Crystal record: Ti4GeC2S (P-6m2)

Ti4GeC2S was derived from Hf4GeC2S (P-6m2) by replacing Hf by Ti.

The geometry is from r2SCAN (our DFT code, 500 eV cutoff) under symmetry constraints. Single-point runs followed with the hybrid HSE06 (our DFT code). Values from PBEsol (our DFT code) follow a separate relaxation.

Computing times, on virtual CPUs of a shared AMD EPYC server
Method | k-points | One run
r2SCAN (our DFT code) | 14×14×3 | 47 s on 1 CPU
PBEsol (our DFT code) | 14×14×3 | 27 s on 1 CPU
r2SCAN+rVV10 (VASP) | 14×14×3 | not given
rMS-RPBEl (VASP) | 14×14×3 | not given
HSE06 (our DFT code) | 11×11×3 | 43 s on 4 CPUs
HSEsol (our DFT code) | 11×11×3 | 45 s on 4 CPUs
PBEsol+DMFT (w2dynamics) | 16×16×4 | not given
One run is the wall time to compute the 8-atom cell from scratch, at fixed geometry with those k-points, plus any analysis of its bands, orbitals and charges, which differs between methods. DMFT's k-points and times are for primitive cells, which can have fewer atoms, and one run covers its bands and all the iterations of its loop.

The formation energy's elemental references include diamond-cubic C and the S8 molecule. The resistivity is only the part that phonons cause in a perfect, ordered crystal, by the Boltzmann equation with harmonic phonons and no thermal expansion. In tests, half of 74 compounds measured 1.1 to 2 times r2SCAN's value, or 1.2 to 2.1 times PBEsol's, in part from their defects. A quarter measured more, carbides often several times as much, and a few about a third less than was computed. The mean over directions is the inverse of the mean conductivity, and is near a polycrystal's value. HSE06 tends to make a metal's bands too wide and its moments too large, so a GGA is often nearer to measurement. The density of states is a broadened average over interpolated bands, and can be 20% or more from the value at the Fermi level itself.

Hexagonal, P-6m2 (No. 187), with a = 3.144 Å, c = 12.061 Å
C 2h (1/3, 2/3, 0.2637)
S 1b (0, 0, 1/2)
Ge 1e (2/3, 1/3, 0)
Ti 2i (2/3, 1/3, 0.3590), 2g (0, 0, 0.1710)

At 0 K, r2SCAN finds no imaginary vibration in a supercell of 400 atoms.

Formation energy (eV/atom): r2SCAN gives −1.190, PBEsol gives −1.152
Volume per atom (Å³): r2SCAN gives 12.90, PBEsol gives 12.57
Resistivity from phonons at 300 K (mean over directions), in μΩ cm: r2SCAN gives 34.6, PBEsol gives 26.9
Bulk modulus (GPa): PBEsol gives 178
Density of states at E_F (states/eV per atom): r2SCAN gives 0.39, HSE06 gives 0.31, PBEsol gives 0.37
Shear modulus (GPa): PBEsol gives 130

It has no band gap in r2SCAN, and the states at the Fermi level are mainly Ti d. It has none in HSE06 or HSEsol either. Dynamical mean-field theory (PBEsol+DMFT in w2dynamics; U = 3.7 eV and J = 0.57 eV on Ti d; a static U of 3 eV on S p) describes the paramagnet at 600 K. Such results depend on U and J, and some true Mott insulators stay metals. The paramagnet is a Fermi liquid. It has a mass enhancement of 1.1 and no large unscreened d moment.